Relaxed structures: Ge6SnSe8

One point defect at a time was put into a sheet of Ge6SnSe8: Ge vacancy; Se vacancy (next to 2 Ge and 1 Sn); Sn-on-Se antisite (next to 2 Ge and 1 Sn). The perfect cell has 30 atoms. Its lattice was held, and the atoms relaxed.

A sheet of Ge6SnSe8, relaxed in PBEsol:
30
Lattice="0 15.7347 0 -9.0844 0 0 0 0 15.9761" pbc="T T F"
Se -2.253 0.273 6.501
Se -7.732 1.795 6.487
Se -3.661 5.774 6.493
Se -6.795 8.14 6.501
Se -3.19 9.662 6.487
Se -8.203 13.641 6.493
Se -0.003 5.247 7.221
Se -4.545 13.114 7.221
Ge -5.608 0.698 7.503
Ge -2.333 2.658 7.51
Ge -5.679 4.523 7.512
Ge -1.066 8.565 7.503
Ge -6.876 10.525 7.51
Ge -1.137 12.39 7.512
Sn 0 0 7.988
Sn -4.542 7.867 7.988
Ge -7.948 3.345 8.464
Ge -2.209 5.21 8.467
Ge -8.018 7.17 8.473
Ge -3.406 11.212 8.464
Ge -6.751 13.077 8.467
Ge -3.476 15.037 8.473
Se -4.54 2.621 8.756
Se -9.082 10.488 8.756
Se -0.881 2.094 9.483
Se -5.894 6.073 9.489
Se -2.289 7.594 9.475
Se -5.423 9.961 9.483
Se -1.352 13.94 9.489
Se -6.832 15.462 9.475

A neutral Ge vacancy in a sheet of Ge6SnSe8, 30-atom cell, relaxed in PBEsol:
29
Lattice="0 15.7347 0 -9.0844 0 0 0 0 15.9761" pbc="T T F"
Se -3.534 5.936 5.815
Se -6.866 8.253 6.163
Se -3.243 9.719 6.405
Se -8.255 13.792 6.63
Se -7.561 1.815 6.84
Se -2.316 0.78 6.946
Se -8.91 5.045 6.899
Ge -1.103 8.448 7.218
Se -4.556 13.222 7.344
Ge -6.885 10.497 7.411
Ge -2.164 5.153 7.543
Sn -4.603 7.679 7.57
Ge -1.167 12.375 7.555
Ge -5.523 0.815 8.017
Ge -8.006 7.129 8.117
Sn -9.055 0.083 8.278
Ge -2.57 2.747 8.426
Ge -3.457 11.163 8.441
Se -0.045 10.318 8.619
Ge -6.802 13.057 8.552
Ge -7.746 3.563 8.67
Ge -3.502 15.035 8.774
Se -6.011 5.983 8.988
Se -2.324 7.039 9.085
Se -5.408 9.764 9.304
Se -4.713 2.677 9.437
Se -1.313 13.87 9.599
Se -6.867 15.38 9.785
Se -0.708 2.262 9.879

A neutral Se vacancy (next to 2 Ge and 1 Sn) in a sheet of Ge6SnSe8, 30-atom cell, relaxed in PBEsol:
29
Lattice="0 15.7347 0 -9.0844 0 0 0 0 15.9761" pbc="T T F"
Se -7.694 1.826 6.259
Se -2.179 0.111 6.371
Se -3.828 5.826 6.369
Se -6.829 8.558 6.472
Se -8.18 13.556 6.644
Se -0.111 5.371 6.723
Ge -5.583 4.219 6.859
Se -3.09 9.398 6.964
Ge -2.211 2.602 7.111
Ge -5.617 0.64 7.383
Se -4.563 13.004 7.353
Ge -1.171 12.372 7.738
Sn -9.027 0.045 7.923
Ge -6.941 10.624 7.908
Ge -7.958 3.577 8.039
Ge -8.058 7.164 8.099
Ge -1.097 8.53 8.144
Ge -2.199 5.118 8.153
Se -4.435 2.643 8.374
Sn -4.823 7.758 8.427
Ge -3.451 15.046 8.386
Ge -6.748 13.151 8.674
Ge -3.454 11.203 8.779
Se -0.821 2.281 9.182
Se -0.057 10.54 9.193
Se -6.805 15.693 9.456
Se -1.366 14.1 9.564
Se -2.153 7.072 9.754
Se -5.449 10.155 9.866

A neutral Sn-on-Se antisite (next to 2 Ge and 1 Sn) in a sheet of Ge6SnSe8, 30-atom cell, relaxed in PBEsol:
30
Lattice="0 15.7347 0 -9.0844 0 0 0 0 15.9761" pbc="T T F"
Se -3.683 5.934 6.203
Se -6.814 8.498 6.374
Se -2.228 0.144 6.455
Se -7.62 1.898 6.45
Se -0.178 5.281 6.631
Se -8.145 13.564 6.658
Ge -5.6 4.408 6.799
Se -2.919 9.531 6.877
Ge -2.363 2.627 7.249
Se -4.505 13.051 7.425
Ge -5.569 0.714 7.524
Ge -6.852 10.616 7.831
Ge -1.112 12.389 7.77
Ge -8.058 7.062 7.892
Sn -9.03 0.049 7.964
Ge -8.16 3.623 8.148
Ge -2.267 5.173 8.089
Sn -4.677 7.72 8.13
Ge -1.03 8.551 8.138
Se -4.566 2.787 8.543
Ge -3.423 15.076 8.506
Ge -6.723 13.157 8.695
Ge -3.387 11.198 8.804
Se -9.029 10.519 9.166
Se -0.883 2.327 9.279
Sn -6.323 5.34 9.423
Se -6.8 15.638 9.532
Se -1.314 14.104 9.626
Se -2.168 7.127 9.707
Se -5.384 10.047 9.753
